Relaxed structures: SrTa2S5O

A uniaxial stress strained SrTa2S5O along [001]. Positive strain is tensile. Indices refer to the conventional cell of the ordered crystal (Cm). The atoms and the rest of the lattice relaxed, so that the only stress is the imposed one.

SrTa2S5O (Cm), relaxed in r2SCAN+rVV10:
{"group": "Cm", "cell": {"a": 6.252, "b": 10.22, "c": 6.19, "beta": 94.51}, "sites": [["O", "2a", 0.399, 0, 0.3318], ["S", "2a", 0.1612, 0.5, 0.7374], ["S", "4b", 0.18, 0.1699, 0.7006], ["S", "4b", 0.2604, 0.2993, 0.2355], ["Sr", "2a", 0.0723, 0, 0.078], ["Ta", "4b", 0.4933, 0.1595, 0.4903]]}

SrTa2S5O (Cm), -1% uniaxial strain along [001], relaxed in r2SCAN:
{"group": "Cm", "cell": {"a": 6.278, "b": 10.282, "c": 6.223, "beta": 94.28}, "sites": [["O", "2a", 0.3983, 0, 0.3327], ["S", "2a", 0.1585, 0.5, 0.7356], ["S", "4b", 0.1804, 0.1717, 0.6998], ["S", "4b", 0.2623, 0.2996, 0.2385], ["Sr", "2a", 0.0731, 0, 0.075], ["Ta", "4b", 0.4923, 0.1589, 0.49]]}

SrTa2S5O (Cm), -1% uniaxial strain along [001], relaxed in PBEsol:
{"group": "Cm", "cell": {"a": 6.198, "b": 10.197, "c": 6.118, "beta": 93.31}, "sites": [["O", "2a", 0.0991, 0.5, 0.6702], ["S", "2a", 0.3367, 0, 0.2629], ["S", "4b", 0.2376, 0.2037, 0.7692], ["S", "4b", 0.3262, 0.3312, 0.2977], ["Sr", "2a", 0.4254, 0.5, 0.9151], ["Ta", "4b", 0.0056, 0.3409, 0.509]]}

SrTa2S5O (Cm), -1% uniaxial strain along [001], relaxed in r2SCAN+rVV10:
{"group": "Cm", "cell": {"a": 6.256, "b": 10.249, "c": 6.127, "beta": 93.47}, "sites": [["O", "2a", 0.0967, 0.5, 0.6707], ["S", "2a", 0.3436, 0, 0.2595], ["S", "4b", 0.2362, 0.202, 0.7668], ["S", "4b", 0.3248, 0.3303, 0.2996], ["Sr", "2a", 0.4249, 0.5, 0.9177], ["Ta", "4b", 0.0065, 0.3412, 0.5097]]}

SrTa2S5O (Cm), +1% uniaxial strain along [001], relaxed in r2SCAN:
{"group": "Cm", "cell": {"a": 6.26, "b": 10.235, "c": 6.349, "beta": 95.42}, "sites": [["O", "2a", 0.1074, 0.5, 0.663], ["S", "2a", 0.3356, 0, 0.2698], ["S", "4b", 0.2415, 0.1987, 0.7577], ["S", "4b", 0.3148, 0.3283, 0.301], ["Sr", "2a", 0.4285, 0.5, 0.9301], ["Ta", "4b", 0.008, 0.3402, 0.5099]]}

SrTa2S5O (Cm), +1% uniaxial strain along [001], relaxed in PBEsol:
{"group": "Cm", "cell": {"a": 6.185, "b": 10.143, "c": 6.242, "beta": 94.76}, "sites": [["O", "2a", 0.3934, 0, 0.3349], ["S", "2a", 0.1701, 0.5, 0.7315], ["S", "4b", 0.18, 0.1688, 0.7018], ["S", "4b", 0.258, 0.2989, 0.2352], ["Sr", "2a", 0.0722, 0, 0.0775], ["Ta", "4b", 0.4942, 0.1603, 0.491]]}

SrTa2S5O (Cm), +1% uniaxial strain along [001], relaxed in r2SCAN+rVV10:
{"group": "Cm", "cell": {"a": 6.245, "b": 10.195, "c": 6.251, "beta": 95.11}, "sites": [["O", "2a", 0.3957, 0, 0.3341], ["S", "2a", 0.1641, 0.5, 0.7347], ["S", "4b", 0.1827, 0.1701, 0.7005], ["S", "4b", 0.2585, 0.3003, 0.2374], ["Sr", "2a", 0.0715, 0, 0.0748], ["Ta", "4b", 0.4931, 0.1601, 0.4903]]}

SrTa2S5O (Cm), +2% uniaxial strain along [001], relaxed in r2SCAN:
{"group": "Cm", "cell": {"a": 6.25, "b": 10.214, "c": 6.413, "beta": 95.84}, "sites": [["O", "2a", 0.3903, 0, 0.3389], ["S", "2a", 0.1667, 0.5, 0.7277], ["S", "4b", 0.1868, 0.1717, 0.6983], ["S", "4b", 0.2571, 0.302, 0.2441], ["Sr", "2a", 0.0714, 0, 0.0681], ["Ta", "4b", 0.4918, 0.1602, 0.4902]]}

SrTa2S5O (Cm), +2% uniaxial strain along [001], relaxed in PBEsol:
{"group": "Cm", "cell": {"a": 6.174, "b": 10.12, "c": 6.304, "beta": 95.2}, "sites": [["O", "2a", 0.3904, 0, 0.3373], ["S", "2a", 0.1723, 0.5, 0.729], ["S", "4b", 0.1817, 0.1688, 0.7013], ["S", "4b", 0.2567, 0.2999, 0.2372], ["Sr", "2a", 0.0722, 0, 0.0749], ["Ta", "4b", 0.494, 0.1607, 0.491]]}

SrTa2S5O (Cm), +2% uniaxial strain along [001], relaxed in r2SCAN+rVV10:
{"group": "Cm", "cell": {"a": 6.236, "b": 10.172, "c": 6.313, "beta": 95.64}, "sites": [["O", "2a", 0.1072, 0.5, 0.6637], ["S", "2a", 0.3332, 0, 0.268], ["S", "4b", 0.2432, 0.1987, 0.7608], ["S", "4b", 0.315, 0.3299, 0.2998], ["Sr", "2a", 0.429, 0.5, 0.9278], ["Ta", "4b", 0.007, 0.3394, 0.5097]]}

SrTa2S5O (Cm), +2% uniaxial strain along [001], other dimensions held, relaxed in r2SCAN:
{"group": "Cm", "cell": {"a": 6.27, "b": 10.257, "c": 6.412, "beta": 95.01}, "sites": [["O", "2a", 0.1077, 0.5, 0.6614], ["S", "2a", 0.3376, 0, 0.2722], ["S", "4b", 0.2398, 0.1986, 0.7551], ["S", "4b", 0.3161, 0.3277, 0.3028], ["Sr", "2a", 0.4258, 0.5, 0.9309], ["Ta", "4b", 0.0086, 0.3406, 0.5099]]}

SrTa2S5O (Cm), +2% uniaxial strain along [001], other dimensions held, relaxed in PBEsol:
{"group": "Cm", "cell": {"a": 6.194, "b": 10.168, "c": 6.303, "beta": 94.28}, "sites": [["O", "2a", 0.1074, 0.5, 0.6634], ["S", "2a", 0.3322, 0, 0.2711], ["S", "4b", 0.2397, 0.2007, 0.7618], ["S", "4b", 0.3216, 0.3303, 0.2999], ["Sr", "2a", 0.4245, 0.5, 0.9242], ["Ta", "4b", 0.0066, 0.3402, 0.509]]}

SrTa2S5O (Cm), +2% uniaxial strain along [001], other dimensions held, relaxed in r2SCAN+rVV10:
{"group": "Cm", "cell": {"a": 6.253, "b": 10.221, "c": 6.313, "beta": 94.52}, "sites": [["O", "2a", 0.1046, 0.5, 0.6641], ["S", "2a", 0.3384, 0, 0.2679], ["S", "4b", 0.2391, 0.1995, 0.7599], ["S", "4b", 0.3193, 0.3291, 0.3012], ["Sr", "2a", 0.4251, 0.5, 0.9265], ["Ta", "4b", 0.0075, 0.3404, 0.5097]]}
